Relaxed structures: Pd4GeSi

Biaxial strain was applied to Pd4GeSi in the (001) plane. Positive strain is tensile. Indices refer to the conventional cell of the ordered crystal (C2/m). On the cubic axes of the simpler crystal in which Si and Ge aren't told apart, (001) is of the type {111}. The atoms and the rest of the lattice relaxed, so that the only stress is the imposed one.

Pd4GeSi (C2/m), -1.2% biaxial strain in the (001) plane, relaxed in PBEsol (VASP):
{"group": "C2/m", "cell": {"a": 7.112, "b": 3.89, "c": 7.238, "beta": 112.02}, "sites": [["Ge", "2a", 0, 0, 0], ["Pd", "4i", 0.1252, 0.5, 0.8644], ["Pd", "4i", 0.1261, 0, 0.3804], ["Si", "2d", 0, 0.5, 0.5]]}

Pd4GeSi (C2/m), -2.4% biaxial strain in the (001) plane, relaxed in PBEsol (VASP):
{"group": "C2/m", "cell": {"a": 7.025, "b": 3.842, "c": 7.329, "beta": 111.36}, "sites": [["Ge", "2a", 0, 0, 0], ["Pd", "4i", 0.1251, 0.5, 0.862], ["Pd", "4i", 0.1261, 0, 0.3791], ["Si", "2d", 0, 0.5, 0.5]]}

Pd4GeSi (C2/m), -3.6% biaxial strain in the (001) plane, relaxed in PBEsol (VASP):
{"group": "C2/m", "cell": {"a": 6.939, "b": 3.795, "c": 7.442, "beta": 110.75}, "sites": [["Ge", "2a", 0, 0, 0], ["Pd", "4i", 0.1249, 0.5, 0.8596], ["Pd", "4i", 0.126, 0, 0.3777], ["Si", "2d", 0, 0.5, 0.5]]}

Pd4GeSi (C2/m), -3.6% biaxial strain in the (001) plane, other dimensions held, relaxed in PBEsol (VASP):
{"group": "C2/m", "cell": {"a": 6.94, "b": 3.795, "c": 7.137, "beta": 112.09}, "sites": [["Ge", "2a", 0, 0, 0], ["Pd", "4i", 0.1249, 0.5, 0.8641], ["Pd", "4i", 0.1259, 0, 0.379], ["Si", "2d", 0, 0.5, 0.5]]}
